Relaxed structures: TiAgCuAl9

One point defect at a time was put into TiAgCuAl9: Al vacancy (next to 2 Ag, 8 Al and 2 Cu); Al vacancy (next to 8 Al, 2 Cu and 2 Ti); Ag-on-Al antisite (next to 8 Al and 4 Ti). The perfect cell has 24 atoms. Its lattice was held, and the atoms relaxed.

TiAgCuAl9 (P4mm), relaxed in r2SCAN+SOC:
{"group": "P4mm", "cell": {"a": 3.917, "c": 12.201}, "sites": [["Ag", "1a", 0, 0, 0.6704], ["Al", "1b", 0.5, 0.5, 0.0004], ["Al", "1b", 0.5, 0.5, 0.3287], ["Al", "1b", 0.5, 0.5, 0.6688], ["Al", "2c", 0, 0.5, 0.1598], ["Al", "2c", 0, 0.5, 0.4967], ["Al", "2c", 0, 0.5, 0.8431], ["Cu", "1a", 0, 0, 0.0036], ["Ti", "1a", 0, 0, 0.3289]]}

A neutral Al vacancy (next to 2 Ag, 8 Al and 2 Cu) in TiAgCuAl9 (P4mm), 24-atom cell, relaxed in r2SCAN:
23
Lattice="-3.9172 3.9172 0 3.9172 3.9172 0 0 -3.9172 -12.2062" pbc="T T T"
Al -1.825 -1.959 -12.16
Al 1.825 -1.959 -12.16
Al 0 1.959 -10.404
Al -1.959 0 -10.327
Al 1.959 0 -10.327
Ag 0 -0.481 -8.466
Ag 0 4.398 -8.466
Al -1.622 1.959 -8.125
Al 1.622 1.959 -8.125
Al 0 5.876 -6.06
Al -1.959 3.917 -6.041
Al 1.959 3.917 -6.041
Al 0 1.959 -5.946
Ti 0 -0.019 -3.973
Al -1.956 1.959 -3.963
Al 1.956 1.959 -3.963
Ti 0 3.936 -3.973
Al 0 1.959 -1.947
Al -1.959 3.917 -1.913
Al 1.959 3.917 -1.913
Al 0 5.876 -1.855
Cu 0 0.015 -0.025
Cu 0 3.902 -0.025

A neutral Al vacancy (next to 2 Ag, 8 Al and 2 Cu) in TiAgCuAl9 (P4mm), 24-atom cell, relaxed in PBEsol:
23
Lattice="-3.9121 3.9121 0 3.9121 3.9121 0 0 -3.9121 -12.2116" pbc="T T T"
Al -1.787 -1.956 -12.15
Al 1.787 -1.956 -12.15
Al 0 1.956 -10.426
Al -1.956 0 -10.31
Al 1.956 0 -10.31
Ag 0 -0.486 -8.456
Ag 0 4.398 -8.456
Al -1.619 1.956 -8.139
Al 1.619 1.956 -8.139
Al 0 5.868 -6.064
Al 0 1.956 -5.95
Al -1.956 3.912 -6.048
Al 1.956 3.912 -6.048
Ti 0 -0.021 -3.977
Al -1.956 1.956 -3.969
Al 1.956 1.956 -3.969
Ti 0 3.933 -3.977
Al 0 1.956 -1.968
Al -1.956 3.912 -1.915
Al 1.956 3.912 -1.915
Al 0 5.868 -1.851
Cu 0 0.011 -0.034
Cu 0 3.901 -0.034

A neutral Al vacancy (next to 2 Ag, 8 Al and 2 Cu) in TiAgCuAl9 (P4mm), 24-atom cell, relaxed in r2SCAN+SOC:
23
Lattice="-3.9174 3.9174 0 3.9174 3.9174 0 0 -3.9174 -12.2011" pbc="T T T"
Al -1.825 -1.959 -12.153
Al 1.825 -1.959 -12.153
Al 0 1.959 -10.398
Al -1.959 0 -10.32
Al 1.959 0 -10.32
Ag 0 -0.479 -8.464
Ag 0 4.396 -8.464
Al -1.626 1.959 -8.12
Al 1.626 1.959 -8.12
Al 0 5.876 -6.059
Al -1.959 3.917 -6.038
Al 1.959 3.917 -6.038
Al 0 1.959 -5.948
Ti 0 -0.019 -3.972
Al -1.957 1.959 -3.962
Al 1.957 1.959 -3.962
Ti 0 3.936 -3.972
Al 0 1.959 -1.946
Al -1.959 3.917 -1.912
Al 1.959 3.917 -1.912
Al 0 5.876 -1.854
Cu 0 0.016 -0.025
Cu 0 3.901 -0.025

A neutral Al vacancy (next to 8 Al, 2 Cu and 2 Ti) in TiAgCuAl9 (P4mm), 24-atom cell, relaxed in r2SCAN:
23
Lattice="-3.9172 3.9172 0 3.9172 3.9172 0 0 -3.9172 -12.2062" pbc="T T T"
Al 0 -1.959 -10.445
Al -1.959 0 -10.336
Al 1.959 0 -10.336
Al 0 1.959 -10.266
Ag 0 0.081 -8.247
Ag 0 3.836 -8.247
Al -2.06 1.959 -8.146
Al 2.06 1.959 -8.146
Al 0 1.959 -6.033
Al -1.959 3.917 -6.02
Al 1.959 3.917 -6.02
Al 0 5.876 -5.99
Ti 0 0.071 -3.985
Ti 0 3.846 -3.985
Al -2.038 1.959 -3.902
Al 2.038 1.959 -3.902
Al 0 1.959 -1.899
Al -1.959 3.917 -1.922
Al 1.959 3.917 -1.922
Cu 0 0.027 -0.095
Cu 0 3.89 -0.095
Al -1.792 5.876 -0.075
Al 1.792 5.876 -0.075

A neutral Al vacancy (next to 8 Al, 2 Cu and 2 Ti) in TiAgCuAl9 (P4mm), 24-atom cell, relaxed in PBEsol:
23
Lattice="-3.9121 3.9121 0 3.9121 3.9121 0 0 -3.9121 -12.2116" pbc="T T T"
Al 0 -1.956 -10.49
Al -1.956 0 -10.338
Al 1.956 0 -10.338
Al 0 1.956 -10.25
Ag 0 0.16 -8.212
Al -2.135 1.956 -8.163
Al 2.135 1.956 -8.163
Ag 0 3.752 -8.212
Al 0 1.956 -6.025
Al -1.956 3.912 -6.017
Al 1.956 3.912 -6.017
Al 0 5.868 -5.974
Ti 0 0.087 -3.988
Ti 0 3.825 -3.988
Al -2.05 1.956 -3.892
Al 2.05 1.956 -3.892
Al 0 1.956 -1.902
Al -1.956 3.912 -1.931
Al 1.956 3.912 -1.931
Cu 0 0.042 -0.117
Cu 0 3.87 -0.117
Al -1.74 5.868 -0.095
Al 1.74 5.868 -0.095

A neutral Al vacancy (next to 8 Al, 2 Cu and 2 Ti) in TiAgCuAl9 (P4mm), 24-atom cell, relaxed in r2SCAN+SOC:
23
Lattice="-3.9174 3.9174 0 3.9174 3.9174 0 0 -3.9174 -12.2011" pbc="T T T"
Al 0 -1.959 -10.437
Al -1.959 0 -10.331
Al 1.959 0 -10.331
Al 0 1.959 -10.259
Ag 0 0.074 -8.245
Ag 0 3.843 -8.245
Al -2.054 1.959 -8.143
Al 2.054 1.959 -8.143
Al 0 1.959 -6.033
Al -1.959 3.917 -6.019
Al 1.959 3.917 -6.019
Al 0 5.876 -5.991
Ti 0 0.071 -3.984
Ti 0 3.847 -3.984
Al -2.038 1.959 -3.902
Al 2.038 1.959 -3.902
Al 0 1.959 -1.898
Al -1.959 3.917 -1.921
Al 1.959 3.917 -1.921
Cu 0 0.027 -0.094
Cu 0 3.891 -0.094
Al -1.793 5.876 -0.073
Al 1.793 5.876 -0.073

A neutral Ag-on-Al antisite (next to 8 Al and 4 Ti) in TiAgCuAl9 (P4mm), 24-atom cell, relaxed in r2SCAN:
{"group": "I4mm", "cell": {"a": 5.54, "c": 24.412}, "sites": [["Ag", "2a", 0, 0, 0.664], ["Ag", "4b", 0, 0.5, 0.3346], ["Al", "2a", 0, 0, 0.0008], ["Al", "2a", 0, 0, 0.1642], ["Al", "2a", 0, 0, 0.3335], ["Al", "2a", 0, 0, 0.5], ["Al", "2a", 0, 0, 0.8346], ["Al", "8c", 0.2497, 0.2497, 0.5806], ["Al", "8c", 0.2497, 0.2497, 0.7474], ["Al", "8c", 0.2498, 0.2498, 0.9216], ["Cu", "4b", 0, 0.5, 0.0034], ["Ti", "4b", 0, 0.5, 0.1643]]}

A neutral Ag-on-Al antisite (next to 8 Al and 4 Ti) in TiAgCuAl9 (P4mm), 24-atom cell, relaxed in PBEsol:
{"group": "I4mm", "cell": {"a": 5.532, "c": 24.423}, "sites": [["Ag", "2a", 0, 0, 0.6637], ["Ag", "4b", 0, 0.5, 0.3344], ["Al", "2a", 0, 0, 0.0009], ["Al", "2a", 0, 0, 0.1642], ["Al", "2a", 0, 0, 0.3331], ["Al", "2a", 0, 0, 0.4999], ["Al", "2a", 0, 0, 0.8343], ["Al", "8c", 0.2493, 0.2493, 0.747], ["Al", "8c", 0.2494, 0.2494, 0.5811], ["Al", "8c", 0.2498, 0.2498, 0.9213], ["Cu", "4b", 0, 0.5, 0.0045], ["Ti", "4b", 0, 0.5, 0.1643]]}

A neutral Ag-on-Al antisite (next to 8 Al and 4 Ti) in TiAgCuAl9 (P4mm), 24-atom cell, relaxed in r2SCAN+SOC:
{"group": "I4mm", "cell": {"a": 5.54, "c": 24.402}, "sites": [["Ag", "2a", 0, 0, 0.664], ["Ag", "4b", 0, 0.5, 0.3346], ["Al", "2a", 0, 0, 0.0008], ["Al", "2a", 0, 0, 0.1643], ["Al", "2a", 0, 0, 0.3335], ["Al", "2a", 0, 0, 0.5], ["Al", "2a", 0, 0, 0.8346], ["Al", "8c", 0.2497, 0.2497, 0.5806], ["Al", "8c", 0.2497, 0.2497, 0.7475], ["Al", "8c", 0.2498, 0.2498, 0.9215], ["Cu", "4b", 0, 0.5, 0.0033], ["Ti", "4b", 0, 0.5, 0.1643]]}
